Relaxed structures: Mg2Pb2SnS5

In Mg2Pb2SnS5, every Mg atom was replaced by Zn or Cd. Each began in the structure of Mg2Pb2SnS5, and the atoms and the lattice relaxed within its symmetry.

Zn2Pb2SnS5 (R3m), unstable to distortion according to a learned potential, relaxed in PBEsol:
{"group": "R3m", "cell": {"a": 3.875, "c": 48.918}, "sites": [["Pb", "3a", 0, 0, 0.001], ["Pb", "3a", 0, 0, 0.7986], ["S", "3a", 0, 0, 0.0898], ["S", "3a", 0, 0, 0.2921], ["S", "3a", 0, 0, 0.5006], ["S", "3a", 0, 0, 0.7032], ["S", "3a", 0, 0, 0.9051], ["Sn", "3a", 0, 0, 0.2052], ["Zn", "3a", 0, 0, 0.401], ["Zn", "3a", 0, 0, 0.6035]]}

Cd2Pb2SnS5 (R3m), relaxed in r2SCAN:
{"group": "R3m", "cell": {"a": 4.056, "c": 49.657}, "sites": [["Cd", "3a", 0, 0, 0.3998], ["Cd", "3a", 0, 0, 0.6008], ["Pb", "3a", 0, 0, 0.0003], ["Pb", "3a", 0, 0, 0.2012], ["S", "3a", 0, 0, 0.0966], ["S", "3a", 0, 0, 0.2972], ["S", "3a", 0, 0, 0.4983], ["S", "3a", 0, 0, 0.7038], ["S", "3a", 0, 0, 0.9046], ["Sn", "3a", 0, 0, 0.7975]]}

Cd2Pb2SnS5 (R3m), relaxed in HISS:
{"group": "R3m", "cell": {"a": 4.042, "c": 49.498}, "sites": [["Cd", "3a", 0, 0, 0.3997], ["Cd", "3a", 0, 0, 0.6007], ["Pb", "3a", 0, 0, 0.0002], ["Pb", "3a", 0, 0, 0.2012], ["S", "3a", 0, 0, 0.0965], ["S", "3a", 0, 0, 0.2974], ["S", "3a", 0, 0, 0.4985], ["S", "3a", 0, 0, 0.7036], ["S", "3a", 0, 0, 0.9047], ["Sn", "3a", 0, 0, 0.7975]]}

Cd2Pb2SnS5 (R3m), held on the lattice of Mg2Pb2SnS5, relaxed in PBEsol:
{"group": "R3m", "cell": {"a": 3.939, "c": 49.227}, "sites": [["Cd", "3a", 0, 0, 0.3998], ["Cd", "3a", 0, 0, 0.6008], ["Pb", "3a", 0, 0, 0.0003], ["Pb", "3a", 0, 0, 0.2013], ["S", "3a", 0, 0, 0.0964], ["S", "3a", 0, 0, 0.2971], ["S", "3a", 0, 0, 0.4981], ["S", "3a", 0, 0, 0.7039], ["S", "3a", 0, 0, 0.9048], ["Sn", "3a", 0, 0, 0.7975]]}

Cd2Pb2SnS5 (R3m), held on the lattice of Mg2Pb2SnS5, relaxed in r2SCAN:
{"group": "R3m", "cell": {"a": 3.966, "c": 49.846}, "sites": [["Cd", "3a", 0, 0, 0.3999], ["Cd", "3a", 0, 0, 0.6008], ["Pb", "3a", 0, 0, 0.0003], ["Pb", "3a", 0, 0, 0.2012], ["S", "3a", 0, 0, 0.0966], ["S", "3a", 0, 0, 0.2972], ["S", "3a", 0, 0, 0.4981], ["S", "3a", 0, 0, 0.7038], ["S", "3a", 0, 0, 0.9046], ["Sn", "3a", 0, 0, 0.7975]]}

Cd2Pb2SnS5 (R3m), held on the lattice of Mg2Pb2SnS5, relaxed in HISS:
{"group": "R3m", "cell": {"a": 3.958, "c": 49.591}, "sites": [["Cd", "3a", 0, 0, 0.3992], ["Cd", "3a", 0, 0, 0.6002], ["Pb", "3a", 0, 0, 0.7987], ["Pb", "3a", 0, 0, 0.9997], ["S", "3a", 0, 0, 0.0954], ["S", "3a", 0, 0, 0.2964], ["S", "3a", 0, 0, 0.5016], ["S", "3a", 0, 0, 0.7027], ["S", "3a", 0, 0, 0.9035], ["Sn", "3a", 0, 0, 0.2024]]}
